C7H5NTe5 (P-1)

This crystal was derived from C7H5NO5 (P-1) by replacing O by Te.

r2SCAN+D3(BJ): meta-GGA DFT (our DFT code), gave the structure
HSE06+D3(BJ): hybrid DFT (our DFT code), at the r2SCAN+D3(BJ) geometry

Computing times, on virtual CPUs of a shared AMD EPYC server
Method | k-points | One run
r2SCAN+D3(BJ) (our DFT code) | 6×4×4 | 5.3 min on 6 CPUs
r2SCAN+D3(BJ) (VASP) | 6×4×4 | not given
mBEEF (VASP) | 6×4×4 | not given
r2SCAN+D4 (our DFT code) | 6×4×4 | 1.8 min on 4 CPUs
M06-SX (VASP) | 2×1×1 | not given
HSE06+D3(BJ) (our DFT code) | 4×2×2 | 1.7 min on 6 CPUs
One run is the wall time to compute the 36-atom cell from scratch, at fixed geometry with those k-points, plus any analysis of its bands, orbitals and charges, which differs between methods. Semilocal runs correct the energies, forces and stresses of HSE06+D3(BJ) (our DFT code) for a coarse k-mesh, and a single run's time leaves them out.

An atom moved by 1.3 Å as the cell relaxed, so its bonds may not be those that it was built with. The cell's proportions changed by 33% as it relaxed. Spin-orbit coupling is left out of the properties listed below, though the crystal holds Te. The formation energy's elemental references include diamond-cubic C. The HSE06+D3(BJ) k-mesh is coarse, which can put its gap about 0.05 eV off.

Triclinic, P-1 (No. 2), with a = 6.513 Å, b = 9.708 Å, c = 10.585 Å, α = 67.1°, β = 85.6°, γ = 89.6°
H 2i (0.370, 0.079, 0.4162), 2i (0.325, 0.289, 0.2021), 2i (0.893, 0.028, 0.1023), 2i (0.043, 0.663, 0.6034), 2i (0.453, 0.706, 0.3247)
C 2i (0.002, 0.084, 0.6931), 2i (0.149, 0.931, 0.3923), 2i (0.263, 0.066, 0.3483), 2i (0.240, 0.185, 0.2265), 2i (0.101, 0.172, 0.1366), 2i (0.993, 0.036, 0.1762), 2i (0.159, 0.201, 0.6565)
N 2i (0.062, 0.289, 0.0138)
Te 2i (0.755, 0.218, 0.4189), 2i (0.196, 0.406, 0.4994), 2i (0.398, 0.159, 0.7932), 2i (0.716, 0.558, 0.1005), 2i (0.253, 0.652, 0.0275)

Method | Band gap (eV) | Formation energy (eV/atom) | Volume per atom (Å³) | Harmonic-mean hole mass (m_e)
r2SCAN+D3(BJ) | 0.24 | 0.338 | 17.07 | n/a
HSE06+D3(BJ) | 0.47 | n/a | n/a | 0.78

The machine-learned potential SevenNet-0+D3(BJ) has no result, as it relaxes the crystal to another structure.

In r2SCAN+D3(BJ) it is unstable against its elements.